Relaxed structures: Y10In3Sn3

In Y10In3Sn3, one Sn atom in 6 was replaced by Zn, Pb or Bi. All runs used one cell of 32 atoms, in which the atoms and the lattice relaxed.

Y10In3Sn3 (P-62m), relaxed in HSE06:
{"group": "P-62m", "cell": {"a": 8.958, "c": 6.691}, "sites": [["In", "3f", 0, 0.3985, 0], ["Sn", "3g", 0, 0.6021, 0.5], ["Y", "3f", 0, 0.7604, 0], ["Y", "3g", 0, 0.2394, 0.5], ["Y", "4h", "1/3", "2/3", 0.246]]}

Zn substituting for Sn in Y10In3Sn3 (P-62m), 1 in 6, relaxed in r2SCAN:
32
Lattice="8.9312 0.0002 0.0183 -4.4655 7.7703 -0.0089 0.0271 0.0005 13.331" pbc="T T T"
Y 7.844 1.866 0.028
Y 3.378 5.902 0.017
Y -2.358 7.769 0.02
In 5.314 -0.001 0.283
Y 4.438 2.709 1.675
Y -0.026 5.061 1.665
Zn 3.653 0 2.975
Y 6.791 0 3.308
Y 1.161 1.835 3.303
Y -3.304 5.935 3.295
Sn -1.734 3.068 3.402
Sn 2.731 4.701 3.414
Y 4.467 2.426 4.988
Y -0.002 5.346 4.978
Y -1.047 1.867 6.623
In 1.801 3.1 6.591
In -2.664 4.673 6.588
Y 3.419 5.905 6.632
Y 2.142 0.001 6.798
In 5.386 0 6.772
Y 4.482 2.697 8.298
Y 0.02 5.074 8.289
Sn 3.564 0 9.916
Y 6.816 0.001 9.926
Y 1.078 1.865 10.034
Y 5.544 5.906 10.042
Sn 7.16 3.09 10.065
Sn 2.695 4.682 10.057
Y 4.47 2.485 11.709
Y 0.004 5.286 11.7
In 1.782 3.1 13.251
In 6.248 4.669 13.26

Zn substituting for Sn in Y10In3Sn3 (P-62m), 1 in 6, relaxed in PBEsol:
32
Lattice="8.8381 0.0001 0.0142 -4.419 7.6886 -0.0065 0.0212 0.001 13.0491" pbc="T T T"
Y 2.066 0 0.015
Y 7.765 1.833 0.024
Y 3.345 5.856 0.015
In 5.25 0 0.322
Y 4.392 2.733 1.645
Y -0.012 4.954 1.638
Zn -0.8 7.687 2.866
Y 1.146 1.799 3.247
Y -3.273 5.887 3.236
Y 2.347 7.688 3.233
Sn -1.723 3.051 3.376
Sn 2.695 4.637 3.396
Y 4.413 2.308 4.865
Y -0.019 5.384 4.859
In 1.776 3.089 6.386
In 6.195 4.604 6.41
Y 7.798 1.827 6.507
Y 3.379 5.867 6.499
Y 2.089 0.003 6.615
In 5.307 0.001 6.722
Y 4.426 2.723 8.125
Y 0.024 4.968 8.118
Sn 3.537 0 9.635
Y 2.337 7.689 9.735
Y 1.065 1.834 9.815
Y 5.485 5.853 9.819
Sn 7.081 3.066 9.883
Sn 2.662 4.623 9.891
Y -0.007 5.294 11.445
Y 4.426 2.394 11.452
In 1.765 3.082 12.924
In 6.183 4.608 12.946

Zn substituting for Sn in Y10In3Sn3 (P-62m), 1 in 6, relaxed in HSE06:
32
Lattice="8.9319 -0.0001 0.0182 -4.4661 7.7779 -0.0089 0.0269 0.0003 13.3226" pbc="T T T"
Y 2.098 0 0.018
Y 7.849 1.865 0.027
Y 3.383 5.912 0.018
In 5.31 0 0.274
Y 4.438 2.712 1.669
Y -0.028 5.066 1.66
Zn 3.664 0 2.981
Y 6.809 -0.001 3.302
Y 1.145 1.844 3.29
Y -3.321 5.933 3.282
Sn -1.741 3.073 3.391
Sn 2.725 4.704 3.402
Y 4.472 2.464 4.991
Y 0.005 5.313 4.982
Y -1.041 1.869 6.629
In 1.805 3.102 6.605
In -2.662 4.677 6.599
Y 3.425 5.911 6.638
In 5.378 0 6.748
Y 2.14 0.001 6.799
Y 4.483 2.69 8.294
Y 0.018 5.088 8.286
Sn 3.568 0 9.916
Y 6.826 0 9.931
Y 1.073 1.861 10.026
Sn 2.692 4.683 10.043
Y 5.539 5.916 10.034
Sn 7.158 3.094 10.052
Y 4.47 2.496 11.703
Y 0.004 5.282 11.694
In 1.785 3.106 13.246
In 6.251 4.672 13.255

Pb substituting for Sn in Y10In3Sn3 (P-62m), 1 in 6, relaxed in r2SCAN:
{"group": "Amm2", "cell": {"a": 13.402, "b": 15.539, "c": 8.969}, "sites": [["In", "4c", 0.25, 0, 0.6018], ["In", "8f", 0.2495, 0.1989, 0.199], ["Pb", "2b", 0.5, 0, 0.3973], ["Sn", "2a", 0, 0, 0.3969], ["Sn", "4d", 0, 0.1985, 0.8015], ["Sn", "4e", 0.5, 0.1987, 0.8012], ["Y", "2a", 0, 0, 0.7601], ["Y", "2b", 0.5, 0, 0.7609], ["Y", "4c", 0.2484, 0, 0.2394], ["Y", "4d", 0, 0.1202, 0.12], ["Y", "4e", 0.5, 0.1204, 0.119], ["Y", "8f", 0.1268, 0.1665, 0.5001], ["Y", "8f", 0.2497, 0.1199, 0.8799], ["Y", "8f", 0.3726, 0.1678, 0.5007]]}

Pb substituting for Sn in Y10In3Sn3 (P-62m), 1 in 6, relaxed in PBEsol:
{"group": "Amm2", "cell": {"a": 13.128, "b": 15.393, "c": 8.885}, "sites": [["In", "4c", 0.2504, 0, 0.6005], ["In", "8f", 0.2493, 0.1994, 0.1996], ["Pb", "2b", 0.5, 0, 0.3981], ["Sn", "2a", 0, 0, 0.3973], ["Sn", "4d", 0, 0.1988, 0.8013], ["Sn", "4e", 0.5, 0.1989, 0.8009], ["Y", "2a", 0, 0, 0.761], ["Y", "2b", 0.5, 0, 0.7624], ["Y", "4c", 0.2483, 0, 0.2376], ["Y", "4d", 0, 0.1198, 0.1196], ["Y", "4e", 0.5, 0.1201, 0.1184], ["Y", "8f", 0.1262, 0.1664, 0.5001], ["Y", "8f", 0.2497, 0.1191, 0.8807], ["Y", "8f", 0.3731, 0.1682, 0.5008]]}

Pb substituting for Sn in Y10In3Sn3 (P-62m), 1 in 6, relaxed in HSE06:
{"group": "Amm2", "cell": {"a": 13.397, "b": 15.528, "c": 8.962}, "sites": [["In", "4c", 0.25, 0, 0.6013], ["In", "8f", 0.2495, 0.1991, 0.1992], ["Pb", "2b", 0.5, 0, 0.3982], ["Sn", "2a", 0, 0, 0.3978], ["Sn", "4d", 0, 0.1989, 0.8011], ["Sn", "4e", 0.5, 0.1991, 0.8007], ["Y", "2a", 0, 0, 0.761], ["Y", "2b", 0.5, 0, 0.7616], ["Y", "4c", 0.2484, 0, 0.2392], ["Y", "4d", 0, 0.1198, 0.1197], ["Y", "4e", 0.5, 0.12, 0.1186], ["Y", "8f", 0.1269, 0.1664, 0.5001], ["Y", "8f", 0.2497, 0.1197, 0.8801], ["Y", "8f", 0.3725, 0.1678, 0.5006]]}

Bi substituting for Sn in Y10In3Sn3 (P-62m), 1 in 6, relaxed in r2SCAN:
{"group": "Amm2", "cell": {"a": 13.381, "b": 15.539, "c": 8.976}, "sites": [["Bi", "2a", 0, 0, 0.3945], ["In", "4c", 0.2498, 0, 0.6025], ["In", "8f", 0.25, 0.1984, 0.1994], ["Sn", "2b", 0.5, 0, 0.3968], ["Sn", "4d", 0, 0.199, 0.8], ["Sn", "4e", 0.5, 0.1985, 0.8018], ["Y", "2a", 0, 0, 0.7644], ["Y", "2b", 0.5, 0, 0.7604], ["Y", "4c", 0.2526, 0, 0.2387], ["Y", "4d", 0, 0.1214, 0.1153], ["Y", "4e", 0.5, 0.1201, 0.1202], ["Y", "8f", 0.1282, 0.169, 0.5017], ["Y", "8f", 0.25, 0.1196, 0.8803], ["Y", "8f", 0.3734, 0.1665, 0.5004]]}

Bi substituting for Sn in Y10In3Sn3 (P-62m), 1 in 6, relaxed in PBEsol:
{"group": "Amm2", "cell": {"a": 13.1, "b": 15.391, "c": 8.892}, "sites": [["Bi", "2b", 0.5, 0, 0.395], ["In", "4c", 0.2505, 0, 0.6013], ["In", "8f", 0.2499, 0.1989, 0.1999], ["Sn", "2a", 0, 0, 0.3971], ["Sn", "4d", 0, 0.1988, 0.8017], ["Sn", "4e", 0.5, 0.1991, 0.7999], ["Y", "2a", 0, 0, 0.7609], ["Y", "2b", 0.5, 0, 0.7647], ["Y", "4c", 0.2479, 0, 0.2373], ["Y", "4d", 0, 0.1196, 0.1197], ["Y", "4e", 0.5, 0.1212, 0.1151], ["Y", "8f", 0.1263, 0.1664, 0.5004], ["Y", "8f", 0.25, 0.119, 0.881], ["Y", "8f", 0.3727, 0.1691, 0.5017]]}

Bi substituting for Sn in Y10In3Sn3 (P-62m), 1 in 6, relaxed in HSE06:
{"group": "Amm2", "cell": {"a": 13.383, "b": 15.519, "c": 8.962}, "sites": [["Bi", "2a", 0, 0, 0.3959], ["In", "4c", 0.2494, 0, 0.6017], ["In", "8f", 0.2501, 0.1987, 0.1996], ["Sn", "2b", 0.5, 0, 0.3977], ["Sn", "4d", 0, 0.1994, 0.7996], ["Sn", "4e", 0.5, 0.199, 0.8014], ["Y", "2a", 0, 0, 0.7655], ["Y", "2b", 0.5, 0, 0.7618], ["Y", "4c", 0.253, 0, 0.2379], ["Y", "4d", 0, 0.1208, 0.115], ["Y", "4e", 0.5, 0.1195, 0.1195], ["Y", "8f", 0.1284, 0.1691, 0.5016], ["Y", "8f", 0.2503, 0.1192, 0.8806], ["Y", "8f", 0.3734, 0.1663, 0.5005]]}
